Relaxed structures: Ga2AlN2As

Hydrostatic pressure was applied to Ga2AlN2As. The atoms and the lattice relaxed at each pressure.

Ga2AlN2As (P3m1), relaxed in SG4 (VASP):
{"group": "P3m1", "cell": {"a": 3.384, "c": 17.148}, "sites": [["Al", "1a", 0, 0, 0.1255], ["Al", "1c", "2/3", "1/3", 0.9905], ["As", "1a", 0, 0, 0.2706], ["As", "1a", 0, 0, 0.6331], ["Ga", "1a", 0, 0, 0.4885], ["Ga", "1a", 0, 0, 0.8493], ["Ga", "1c", "2/3", "1/3", 0.3438], ["Ga", "1c", "2/3", "1/3", 0.7055], ["N", "1a", 0, 0, 0.9651], ["N", "1c", "2/3", "1/3", 0.1011], ["N", "1c", "2/3", "1/3", 0.4573], ["N", "1c", "2/3", "1/3", 0.8198]]}

Ga2AlN2As (P3m1), relaxed in WC (GPAW):
{"group": "P3m1", "cell": {"a": 3.417, "c": 17.274}, "sites": [["Al", "1a", 0, 0, 0.1255], ["Al", "1c", "2/3", "1/3", 0.9913], ["As", "1a", 0, 0, 0.2699], ["As", "1a", 0, 0, 0.6329], ["Ga", "1a", 0, 0, 0.4883], ["Ga", "1a", 0, 0, 0.85], ["Ga", "1c", "2/3", "1/3", 0.3422], ["Ga", "1c", "2/3", "1/3", 0.7046], ["N", "1a", 0, 0, 0.9666], ["N", "1c", "2/3", "1/3", 0.1015], ["N", "1c", "2/3", "1/3", 0.4571], ["N", "1c", "2/3", "1/3", 0.8201]]}

Ga2AlN2As (P3m1), relaxed in r2SCAN+SOC (our DFT code):
{"group": "P3m1", "cell": {"a": 3.404, "c": 17.103}, "sites": [["Al", "1a", 0, 0, 0.1275], ["Al", "1c", "2/3", "1/3", 0.9911], ["As", "1a", 0, 0, 0.2723], ["As", "1a", 0, 0, 0.6336], ["Ga", "1a", 0, 0, 0.4887], ["Ga", "1a", 0, 0, 0.8488], ["Ga", "1c", "2/3", "1/3", 0.3428], ["Ga", "1c", "2/3", "1/3", 0.7037], ["N", "1a", 0, 0, 0.9647], ["N", "1c", "2/3", "1/3", 0.1017], ["N", "1c", "2/3", "1/3", 0.457], ["N", "1c", "2/3", "1/3", 0.8183]]}

Ga2AlN2As (P3m1), relaxed in LDA (CP2K):
{"group": "P3m1", "cell": {"a": 3.374, "c": 17.046}, "sites": [["Al", "1a", 0, 0, 0.1269], ["Al", "1c", "2/3", "1/3", 0.9913], ["As", "1a", 0, 0, 0.2714], ["As", "1a", 0, 0, 0.6331], ["Ga", "1a", 0, 0, 0.4885], ["Ga", "1a", 0, 0, 0.8493], ["Ga", "1c", "2/3", "1/3", 0.3427], ["Ga", "1c", "2/3", "1/3", 0.7042], ["N", "1a", 0, 0, 0.9653], ["N", "1c", "2/3", "1/3", 0.1016], ["N", "1c", "2/3", "1/3", 0.4568], ["N", "1c", "2/3", "1/3", 0.8189]]}

Ga2AlN2As (P3m1), at 2 GPa, relaxed in r2SCAN (our DFT code):
{"group": "P3m1", "cell": {"a": 3.386, "c": 17.026}, "sites": [["Al", "1a", 0, 0, 0.1274], ["Al", "1c", "2/3", "1/3", 0.991], ["As", "1a", 0, 0, 0.2719], ["As", "1a", 0, 0, 0.6332], ["Ga", "1a", 0, 0, 0.4888], ["Ga", "1a", 0, 0, 0.8488], ["Ga", "1c", "2/3", "1/3", 0.3428], ["Ga", "1c", "2/3", "1/3", 0.7037], ["N", "1a", 0, 0, 0.9648], ["N", "1c", "2/3", "1/3", 0.1018], ["N", "1c", "2/3", "1/3", 0.4571], ["N", "1c", "2/3", "1/3", 0.8185]]}

Ga2AlN2As (P3m1), at 2 GPa, relaxed in PBEsol (our DFT code):
{"group": "P3m1", "cell": {"a": 3.376, "c": 17.064}, "sites": [["Al", "1a", 0, 0, 0.1266], ["Al", "1c", "2/3", "1/3", 0.9907], ["As", "1a", 0, 0, 0.2711], ["As", "1a", 0, 0, 0.6327], ["Ga", "1a", 0, 0, 0.4886], ["Ga", "1a", 0, 0, 0.8491], ["Ga", "1c", "2/3", "1/3", 0.3434], ["Ga", "1c", "2/3", "1/3", 0.7046], ["N", "1a", 0, 0, 0.965], ["N", "1c", "2/3", "1/3", 0.1017], ["N", "1c", "2/3", "1/3", 0.4573], ["N", "1c", "2/3", "1/3", 0.8192]]}

Ga2AlN2As (P3m1), at 2 GPa, relaxed in SG4 (VASP):
{"group": "P3m1", "cell": {"a": 3.365, "c": 17.075}, "sites": [["Al", "1a", 0, 0, 0.1254], ["Al", "1c", "2/3", "1/3", 0.9904], ["As", "1a", 0, 0, 0.2701], ["As", "1a", 0, 0, 0.6327], ["Ga", "1a", 0, 0, 0.4887], ["Ga", "1a", 0, 0, 0.8494], ["Ga", "1c", "2/3", "1/3", 0.3438], ["Ga", "1c", "2/3", "1/3", 0.7056], ["N", "1a", 0, 0, 0.9652], ["N", "1c", "2/3", "1/3", 0.1012], ["N", "1c", "2/3", "1/3", 0.4574], ["N", "1c", "2/3", "1/3", 0.82]]}

Ga2AlN2As (P3m1), at 2 GPa, relaxed in r2SCAN+SOC (our DFT code):
{"group": "P3m1", "cell": {"a": 3.386, "c": 17.026}, "sites": [["Al", "1a", 0, 0, 0.1275], ["Al", "1c", "2/3", "1/3", 0.991], ["As", "1a", 0, 0, 0.272], ["As", "1a", 0, 0, 0.6332], ["Ga", "1a", 0, 0, 0.4888], ["Ga", "1a", 0, 0, 0.8488], ["Ga", "1c", "2/3", "1/3", 0.3428], ["Ga", "1c", "2/3", "1/3", 0.7037], ["N", "1a", 0, 0, 0.9648], ["N", "1c", "2/3", "1/3", 0.1018], ["N", "1c", "2/3", "1/3", 0.4571], ["N", "1c", "2/3", "1/3", 0.8185]]}

Ga2AlN2As (P3m1), at 2 GPa, relaxed in HSE06 (our DFT code):
{"group": "P3m1", "cell": {"a": 3.389, "c": 16.99}, "sites": [["Al", "1a", 0, 0, 0.1265], ["Al", "1c", "2/3", "1/3", 0.9906], ["As", "1a", 0, 0, 0.2715], ["As", "1a", 0, 0, 0.6337], ["Ga", "1a", 0, 0, 0.4895], ["Ga", "1a", 0, 0, 0.8487], ["Ga", "1c", "2/3", "1/3", 0.3432], ["Ga", "1c", "2/3", "1/3", 0.7036], ["N", "1a", 0, 0, 0.9648], ["N", "1c", "2/3", "1/3", 0.1014], ["N", "1c", "2/3", "1/3", 0.4575], ["N", "1c", "2/3", "1/3", 0.8189]]}

Ga2AlN2As (P3m1), at 2 GPa, relaxed in LDA (CP2K):
{"group": "P3m1", "cell": {"a": 3.356, "c": 16.971}, "sites": [["Al", "1a", 0, 0, 0.1269], ["Al", "1c", "2/3", "1/3", 0.9913], ["As", "1a", 0, 0, 0.271], ["As", "1a", 0, 0, 0.6328], ["Ga", "1a", 0, 0, 0.4887], ["Ga", "1a", 0, 0, 0.8493], ["Ga", "1c", "2/3", "1/3", 0.3427], ["Ga", "1c", "2/3", "1/3", 0.7042], ["N", "1a", 0, 0, 0.9655], ["N", "1c", "2/3", "1/3", 0.1017], ["N", "1c", "2/3", "1/3", 0.4569], ["N", "1c", "2/3", "1/3", 0.819]]}

Ga2AlN2As (P3m1), at 4 GPa, relaxed in r2SCAN (our DFT code):
{"group": "P3m1", "cell": {"a": 3.369, "c": 16.954}, "sites": [["Al", "1a", 0, 0, 0.1274], ["Al", "1c", "2/3", "1/3", 0.991], ["As", "1a", 0, 0, 0.2716], ["As", "1a", 0, 0, 0.6329], ["Ga", "1a", 0, 0, 0.4889], ["Ga", "1a", 0, 0, 0.8488], ["Ga", "1c", "2/3", "1/3", 0.3429], ["Ga", "1c", "2/3", "1/3", 0.7038], ["N", "1a", 0, 0, 0.9649], ["N", "1c", "2/3", "1/3", 0.102], ["N", "1c", "2/3", "1/3", 0.4572], ["N", "1c", "2/3", "1/3", 0.8187]]}

Ga2AlN2As (P3m1), at 4 GPa, relaxed in PBEsol (our DFT code):
{"group": "P3m1", "cell": {"a": 3.359, "c": 16.99}, "sites": [["Al", "1a", 0, 0, 0.1266], ["Al", "1c", "2/3", "1/3", 0.9907], ["As", "1a", 0, 0, 0.2707], ["As", "1a", 0, 0, 0.6324], ["Ga", "1a", 0, 0, 0.4887], ["Ga", "1a", 0, 0, 0.8491], ["Ga", "1c", "2/3", "1/3", 0.3434], ["Ga", "1c", "2/3", "1/3", 0.7047], ["N", "1a", 0, 0, 0.9652], ["N", "1c", "2/3", "1/3", 0.1018], ["N", "1c", "2/3", "1/3", 0.4575], ["N", "1c", "2/3", "1/3", 0.8194]]}

Ga2AlN2As (P3m1), at 4 GPa, relaxed in SG4 (VASP):
{"group": "P3m1", "cell": {"a": 3.347, "c": 17.008}, "sites": [["Al", "1a", 0, 0, 0.1253], ["Al", "1c", "2/3", "1/3", 0.9904], ["As", "1a", 0, 0, 0.2697], ["As", "1a", 0, 0, 0.6324], ["Ga", "1a", 0, 0, 0.4888], ["Ga", "1a", 0, 0, 0.8494], ["Ga", "1c", "2/3", "1/3", 0.3439], ["Ga", "1c", "2/3", "1/3", 0.7057], ["N", "1a", 0, 0, 0.9654], ["N", "1c", "2/3", "1/3", 0.1014], ["N", "1c", "2/3", "1/3", 0.4575], ["N", "1c", "2/3", "1/3", 0.8202]]}

Ga2AlN2As (P3m1), at 4 GPa, relaxed in r2SCAN+SOC (our DFT code):
{"group": "P3m1", "cell": {"a": 3.369, "c": 16.955}, "sites": [["Al", "1a", 0, 0, 0.1274], ["Al", "1c", "2/3", "1/3", 0.991], ["As", "1a", 0, 0, 0.2716], ["As", "1a", 0, 0, 0.6329], ["Ga", "1a", 0, 0, 0.4888], ["Ga", "1a", 0, 0, 0.8488], ["Ga", "1c", "2/3", "1/3", 0.3429], ["Ga", "1c", "2/3", "1/3", 0.7038], ["N", "1a", 0, 0, 0.9649], ["N", "1c", "2/3", "1/3", 0.102], ["N", "1c", "2/3", "1/3", 0.4572], ["N", "1c", "2/3", "1/3", 0.8186]]}

Ga2AlN2As (P3m1), at 4 GPa, relaxed in HSE06 (our DFT code):
{"group": "P3m1", "cell": {"a": 3.373, "c": 16.919}, "sites": [["Al", "1a", 0, 0, 0.1264], ["Al", "1c", "2/3", "1/3", 0.9906], ["As", "1a", 0, 0, 0.2712], ["As", "1a", 0, 0, 0.6334], ["Ga", "1a", 0, 0, 0.4895], ["Ga", "1a", 0, 0, 0.8487], ["Ga", "1c", "2/3", "1/3", 0.3432], ["Ga", "1c", "2/3", "1/3", 0.7038], ["N", "1a", 0, 0, 0.9649], ["N", "1c", "2/3", "1/3", 0.1015], ["N", "1c", "2/3", "1/3", 0.4576], ["N", "1c", "2/3", "1/3", 0.8191]]}

Ga2AlN2As (P3m1), at 4 GPa, relaxed in LDA (CP2K):
{"group": "P3m1", "cell": {"a": 3.339, "c": 16.904}, "sites": [["Al", "1a", 0, 0, 0.1268], ["Al", "1c", "2/3", "1/3", 0.9913], ["As", "1a", 0, 0, 0.2706], ["As", "1a", 0, 0, 0.6324], ["Ga", "1a", 0, 0, 0.4888], ["Ga", "1a", 0, 0, 0.8494], ["Ga", "1c", "2/3", "1/3", 0.3427], ["Ga", "1c", "2/3", "1/3", 0.7043], ["N", "1a", 0, 0, 0.9657], ["N", "1c", "2/3", "1/3", 0.1018], ["N", "1c", "2/3", "1/3", 0.457], ["N", "1c", "2/3", "1/3", 0.8192]]}

Ga2AlN2As (P3m1), at 6 GPa, relaxed in r2SCAN (our DFT code):
{"group": "P3m1", "cell": {"a": 3.353, "c": 16.889}, "sites": [["Al", "1a", 0, 0, 0.1274], ["Al", "1c", "2/3", "1/3", 0.991], ["As", "1a", 0, 0, 0.2713], ["As", "1a", 0, 0, 0.6325], ["Ga", "1a", 0, 0, 0.4889], ["Ga", "1a", 0, 0, 0.8489], ["Ga", "1c", "2/3", "1/3", 0.3429], ["Ga", "1c", "2/3", "1/3", 0.7039], ["N", "1a", 0, 0, 0.9651], ["N", "1c", "2/3", "1/3", 0.1021], ["N", "1c", "2/3", "1/3", 0.4573], ["N", "1c", "2/3", "1/3", 0.8188]]}

Ga2AlN2As (P3m1), at 6 GPa, relaxed in PBEsol (our DFT code):
{"group": "P3m1", "cell": {"a": 3.342, "c": 16.923}, "sites": [["Al", "1a", 0, 0, 0.1265], ["Al", "1c", "2/3", "1/3", 0.9906], ["As", "1a", 0, 0, 0.2703], ["As", "1a", 0, 0, 0.6321], ["Ga", "1a", 0, 0, 0.4888], ["Ga", "1a", 0, 0, 0.8491], ["Ga", "1c", "2/3", "1/3", 0.3435], ["Ga", "1c", "2/3", "1/3", 0.7048], ["N", "1a", 0, 0, 0.9653], ["N", "1c", "2/3", "1/3", 0.1019], ["N", "1c", "2/3", "1/3", 0.4576], ["N", "1c", "2/3", "1/3", 0.8195]]}

Ga2AlN2As (P3m1), at 6 GPa, relaxed in SG4 (VASP):
{"group": "P3m1", "cell": {"a": 3.329, "c": 16.948}, "sites": [["Al", "1a", 0, 0, 0.1253], ["Al", "1c", "2/3", "1/3", 0.9904], ["As", "1a", 0, 0, 0.2692], ["As", "1a", 0, 0, 0.632], ["Ga", "1a", 0, 0, 0.4889], ["Ga", "1a", 0, 0, 0.8495], ["Ga", "1c", "2/3", "1/3", 0.344], ["Ga", "1c", "2/3", "1/3", 0.7058], ["N", "1a", 0, 0, 0.9655], ["N", "1c", "2/3", "1/3", 0.1015], ["N", "1c", "2/3", "1/3", 0.4575], ["N", "1c", "2/3", "1/3", 0.8204]]}

Ga2AlN2As (P3m1), at 6 GPa, relaxed in WC (GPAW):
{"group": "P3m1", "cell": {"a": 3.363, "c": 17.06}, "sites": [["Al", "1a", 0, 0, 0.1252], ["Al", "1c", "2/3", "1/3", 0.9913], ["As", "1a", 0, 0, 0.2686], ["As", "1a", 0, 0, 0.6318], ["Ga", "1a", 0, 0, 0.4887], ["Ga", "1a", 0, 0, 0.8502], ["Ga", "1c", "2/3", "1/3", 0.3422], ["Ga", "1c", "2/3", "1/3", 0.7049], ["N", "1a", 0, 0, 0.9673], ["N", "1c", "2/3", "1/3", 0.1019], ["N", "1c", "2/3", "1/3", 0.4573], ["N", "1c", "2/3", "1/3", 0.8207]]}

Ga2AlN2As (P3m1), at 6 GPa, relaxed in r2SCAN+SOC (our DFT code):
{"group": "P3m1", "cell": {"a": 3.353, "c": 16.891}, "sites": [["Al", "1a", 0, 0, 0.1274], ["Al", "1c", "2/3", "1/3", 0.991], ["As", "1a", 0, 0, 0.2713], ["As", "1a", 0, 0, 0.6325], ["Ga", "1a", 0, 0, 0.4889], ["Ga", "1a", 0, 0, 0.8489], ["Ga", "1c", "2/3", "1/3", 0.3429], ["Ga", "1c", "2/3", "1/3", 0.7039], ["N", "1a", 0, 0, 0.9651], ["N", "1c", "2/3", "1/3", 0.1021], ["N", "1c", "2/3", "1/3", 0.4573], ["N", "1c", "2/3", "1/3", 0.8188]]}

Ga2AlN2As (P3m1), at 6 GPa, relaxed in HSE06 (our DFT code):
{"group": "P3m1", "cell": {"a": 3.357, "c": 16.852}, "sites": [["Al", "1a", 0, 0, 0.1263], ["Al", "1c", "2/3", "1/3", 0.9905], ["As", "1a", 0, 0, 0.2709], ["As", "1a", 0, 0, 0.6332], ["Ga", "1a", 0, 0, 0.4895], ["Ga", "1a", 0, 0, 0.8488], ["Ga", "1c", "2/3", "1/3", 0.3432], ["Ga", "1c", "2/3", "1/3", 0.7039], ["N", "1a", 0, 0, 0.9651], ["N", "1c", "2/3", "1/3", 0.1017], ["N", "1c", "2/3", "1/3", 0.4577], ["N", "1c", "2/3", "1/3", 0.8193]]}

Ga2AlN2As (P3m1), at 6 GPa, relaxed in LDA (CP2K):
{"group": "P3m1", "cell": {"a": 3.322, "c": 16.84}, "sites": [["Al", "1a", 0, 0, 0.1267], ["Al", "1c", "2/3", "1/3", 0.9913], ["As", "1a", 0, 0, 0.2702], ["As", "1a", 0, 0, 0.6321], ["Ga", "1a", 0, 0, 0.4889], ["Ga", "1a", 0, 0, 0.8494], ["Ga", "1c", "2/3", "1/3", 0.3428], ["Ga", "1c", "2/3", "1/3", 0.7044], ["N", "1a", 0, 0, 0.9658], ["N", "1c", "2/3", "1/3", 0.102], ["N", "1c", "2/3", "1/3", 0.4571], ["N", "1c", "2/3", "1/3", 0.8194]]}
